Crystal record: Sc4Hf3TiIr6 (Cm)

This crystal was built from Sc2Hf2Ir3 (R-3m) by replacing 25% of the Hf by Ti in an ordered pattern.

How was it computed?
Structure relaxed by r2SCAN in the program VASP. Relaxed separately: PBEsol (GPAW) and the machine-learned potential PET-MAD-S 1.6.

Computing times, on virtual CPUs of a shared Intel Xeon server
Method | k-points | One run
r2SCAN (VASP) | 7×4×7 | not given
r2SCAN (GPAW) | 7×4×7 | 44 min on 8 CPUs
PBEsol (GPAW) | 7×4×7 | 14 min on 8 CPUs
PET-MAD-S 1.6 | n/a | under 1 s on 1 CPU
One run is the wall time to compute the 14-atom cell from scratch, at fixed geometry with those k-points, plus any analysis of its bands, orbitals and charges, which differs between methods.

The density of states is a broadened average over interpolated bands, and can be 20% or more from the value at the Fermi level itself.

Where are the atoms?
data_Sc4Hf3TiIr6
_symmetry_space_group_name_H-M 'Cm'
_symmetry_Int_Tables_number 8
_cell_length_a 15.122
_cell_length_b 4.497
_cell_length_c 7.784
_cell_angle_alpha 90
_cell_angle_beta 99.89
_cell_angle_gamma 90
loop_
_atom_site_label
_atom_site_fract_x
_atom_site_fract_y
_atom_site_fract_z
Sc1 0.1921 0 0.0573
Sc2 0.6918 0 0.5695
Sc3 0.8073 0 0.9368
Sc4 0.3056 0 0.434
Ti1 0.0671 0 0.689
Hf1 0.5701 0 0.1902
Hf2 0.9326 0 0.3124
Hf3 0.4316 0 0.8091
Ir1 0.0016 0 0.9972
Ir2 0.5014 0 0.5036
Ir3 0.3816 0 0.1272
Ir4 0.8828 0 0.6277
Ir5 0.6165 0 0.8671
Ir6 0.1178 0 0.379

What is known of its stability?
At 0 K, PET-MAD-S 1.6 finds no imaginary vibration in a supercell of 28 atoms. Its r2SCAN energy of mixing from Sc2Hf2Ir3 and Sc2Ti2Ir3 in the R-3m structure is +7 meV/atom.

What does the calculation predict?
Property | r2SCAN | PBEsol | PET-MAD-S 1.6
Formation energy (eV/atom) | −1.050 | −0.868 | −0.998
Volume per atom (Å³) | 18.63 | 18.27 | 18.65
Bulk modulus (GPa) | n/a | n/a | 148
Density of states within 0.4 eV of E_F (states/eV per atom) | 0.36 | 0.43 | n/a

It has no band gap in r2SCAN.